Relaxed structures: Pd2GeSi

Films of Pd2GeSi with (100) faces were cut to different thicknesses. Each has the bulk's composition, and bare surfaces. Indices refer to the conventional cell of the ordered crystal (Pmn21). The in-plane lattice was held at the bulk's, and all atoms relaxed.

The (100) surface of Pd2GeSi (Pmn21), 3.5 Å film, relaxed in PBEsol (Quantum ESPRESSO):
8
Lattice="5.7356 0 0 0 6.1768 0 0 0 14.7443" pbc="T T F"
Ge 3.259 5.85 6.155
Pd 1.47 1.337 6.636
Pd 4.157 1.962 6.942
Si 0.338 3.205 7.339
Si 5.398 0.116 7.405
Pd 1.579 5.051 7.803
Pd 4.265 4.425 8.108
Ge 2.477 2.761 8.589

The (100) surface of Pd2GeSi (Pmn21), 7.0 Å film, relaxed in PBEsol (Quantum ESPRESSO):
16
Lattice="5.7356 0 0 0 6.1768 0 0 0 18.233" pbc="T T F"
Ge 3.265 5.783 6.556
Pd 1.36 1.204 6.736
Pd 4.288 1.91 6.734
Si 0.397 3.39 6.771
Si 5.355 0.427 8.199
Ge 2.535 2.695 8.266
Pd 4.411 4.301 8.3
Pd 1.416 4.998 8.259
Pd 1.325 1.213 9.933
Pd 4.32 1.91 9.974
Si 0.381 3.515 10.034
Ge 3.201 5.783 9.967
Si 5.338 0.302 11.463
Pd 4.375 4.292 11.497
Pd 1.447 4.998 11.5
Ge 2.47 2.694 11.677
